Ba2SnAs2 (Cmc21)

This crystal was built from Ba2CdAs2 (Cmc21) by replacing Cd by Sn.

How was it computed?
Structure relaxed by PBEsol in a DFT program. Relaxed separately: the machine-learned potential MACE-MPA-0.

Computing times, on virtual CPUs of a shared Intel Xeon (Granite Rapids) server
Method | k-points | One run
PBEsol | 7×7×4 | 3.6 min on 1 CPU
MACE-MPA-0 | n/a | under 1 s on 1 CPU
One run is the wall time to compute the 10-atom cell from scratch, at fixed geometry with those k-points, plus any analysis of its bands, orbitals and charges, which differs between methods.

The cell's proportions changed by 39% as it relaxed.

What does the calculation predict?
Band gap (eV): PBEsol gives 0.12
Formation energy (eV/atom): PBEsol gives −0.923, MACE-MPA-0 gives −0.886
Volume per atom (Å³): PBEsol gives 31.81, MACE-MPA-0 gives 33.85
Bulk modulus (GPa): MACE-MPA-0 gives 33

What is known of its stability?
At 0 K, MACE-MPA-0 finds no imaginary vibration in a supercell of 20 atoms.

Where are the atoms?
The crystal is orthorhombic (Cmc21). Its primitive cell in JSON:
{"lattice_angstrom": [[2.1536, -10.4656, 0.0], [2.1536, 10.4656, 0.0], [0.0, 0.0, 7.0558]], "species": ["As", "As", "As", "As", "Sn", "Sn", "Ba", "Ba", "Ba", "Ba"], "fractional": [[0.0823, 0.9177, 0.4267], [0.9177, 0.0823, 0.9267], [0.316, 0.684, 0.4679], [0.684, 0.316, 0.9679], [0.1086, 0.8914, 0.0599], [0.8914, 0.1086, 0.5599], [0.3025, 0.6975, 0.9393], [0.6975, 0.3025, 0.4393], [0.4692, 0.5308, 0.2404], [0.5308, 0.4692, 0.7404]]}